Orthorhombic Ba2Cu3O5 from first principles

The starting structure is a calculated one from the Alexandria database (agm002174203).

Our DFT code relaxed the cell in r2SCAN, with our DFT code's soft PAW datasets, plane waves to 500 eV, Gaussian smearing of 0.1 eV. A copy was also relaxed with PBEsol (our DFT code) and the machine-learned potential MACE-MPA-0.

Computing times, on virtual CPUs of a shared AMD EPYC server
Method | k-points | One run
r2SCAN (our DFT code) | 9×8×8 | 2.2 min on 1 CPU
r2SCAN (VASP) | 9×8×8 | not given
PBEsol (our DFT code) | 9×8×8 | 72 s on 1 CPU
r2SCAN (our DFT code, second run) | 9×8×8 | 64 s on 1 CPU
HSE06 (our DFT code) | 9×8×8 | 73 s on 12 CPUs
MACE-MPA-0 | n/a | under 1 s on 1 CPU
One run is the wall time to compute the 10-atom cell from scratch, at fixed geometry with those k-points, plus any analysis of its bands, orbitals and charges, which differs between methods.

The density of states is a broadened average over interpolated bands, and can be 20% or more from the value at the Fermi level itself.

The crystal is orthorhombic (Cmmm). Its primitive cell in POSCAR format:
Ba2Cu3O5
1.0
0 0 -3.858
-3.9802 0 0
-1.9901 9.7275 0
O Cu Ba
5 3 2
Direct
0.5 0 0
0.5 0.7946 0.4108
0.5 0.2054 0.5892
0.5 0.6013 0.7974
0.5 0.3987 0.2026
0.5 0.5 0
0.5 0.6985 0.6029
0.5 0.3015 0.3971
0 0.8972 0.2056
0 0.1028 0.7944

Property | r2SCAN | PBEsol | MACE-MPA-0
Formation energy (eV/atom) | −1.594 | −1.467 | −1.531
Volume per atom (Å³) | 14.94 | 14.61 | 15.54
Bulk modulus (GPa) | n/a | 105 | 90
Density of states at E_F (states/eV per atom) | 0.32 | 0.33 | n/a
Shear modulus (GPa) | n/a | 47 | 46
Debye temperature from elasticity (K) | n/a | 375 | 374
Highest phonon at Γ (cm⁻¹) | n/a | 567 | 515

It has no band gap in r2SCAN, and the states at the Fermi level are mainly Cu d and O p. It has none in HSE06 either.

At 0 K, PBEsol finds no imaginary vibration at the zone centre.